Relaxed structures: Mg5Zn

In Mg5Zn, one Zn atom in 4 was replaced by Li or Ag. All runs used one cell of 24 atoms, in which the atoms and the lattice relaxed.

Mg5Zn (P2/m), relaxed in PBEsol (VASP):
{"group": "P2/m", "cell": {"a": 5.344, "b": 3.146, "c": 14.854, "beta": 92.35}, "sites": [["Mg", "2m", 0.3215, 0, 0.9128], ["Mg", "2m", 0.3562, 0, 0.2598], ["Mg", "2n", 0.1438, 0.5, 0.7363], ["Mg", "2n", 0.1777, 0.5, 0.0873], ["Mg", "2n", 0.2238, 0.5, 0.434], ["Zn", "2m", 0.2964, 0, 0.5893]]}

Li substituting for Zn in Mg5Zn (P2/m), 1 in 4, relaxed in PBEsol (VASP):
24
Lattice="-5.3716 -3.1731 -0.039 5.3716 -3.1731 0.039 0.115 -3.1731 14.751" pbc="T T T"
Mg -0.923 -4.766 1.263
Mg -3.614 -3.173 1.252
Mg 1.758 -3.173 1.302
Mg -0.923 -1.58 1.263
Mg -1.799 -3.173 3.761
Mg 0.882 -4.753 3.883
Mg 3.553 -3.173 3.872
Mg 0.882 -1.593 3.883
Zn 1.731 -3.173 6.14
Li 1.778 -6.346 6.166
Mg -1.048 -4.75 6.375
Mg 4.323 -4.769 6.414
Mg -4.176 -4.79 8.399
Mg 1.196 -4.729 8.438
Zn -1.612 -6.346 8.623
Zn -1.722 -3.173 8.612
Mg -0.772 -7.946 10.817
Mg -0.772 -4.746 10.817
Mg -3.428 -6.346 10.919
Mg 1.917 -6.346 10.951
Mg -1.64 -6.346 13.44
Mg 1.032 -7.933 13.473
Mg 3.726 -6.346 13.476
Mg 1.032 -4.759 13.473

Ag substituting for Zn in Mg5Zn (P2/m), 1 in 4, relaxed in PBEsol (VASP):
24
Lattice="-5.3474 -3.1737 -0.0331 5.3474 -3.1737 0.0331 0.0988 -3.1737 14.6832" pbc="T T T"
Mg -0.916 -4.761 1.272
Mg -3.6 -3.174 1.271
Mg 1.746 -3.174 1.312
Mg -0.916 -1.586 1.272
Mg -1.788 -3.174 3.785
Mg 3.552 -3.174 3.818
Mg 0.894 -4.762 3.933
Mg 0.894 -1.586 3.933
Ag 1.806 -6.347 6.131
Zn 1.795 -3.174 6.122
Mg -1.072 -4.766 6.333
Mg 4.276 -4.755 6.366
Mg -4.183 -4.767 8.321
Mg 1.164 -4.754 8.354
Zn -1.688 -6.347 8.565
Zn -1.693 -3.174 8.559
Mg -0.796 -7.936 10.748
Mg -0.796 -4.758 10.748
Mg -3.455 -6.347 10.853
Mg 1.891 -6.347 10.887
Mg 1.011 -7.933 13.412
Mg -1.651 -6.347 13.376
Mg 3.696 -6.347 13.412
Mg 1.011 -4.761 13.412
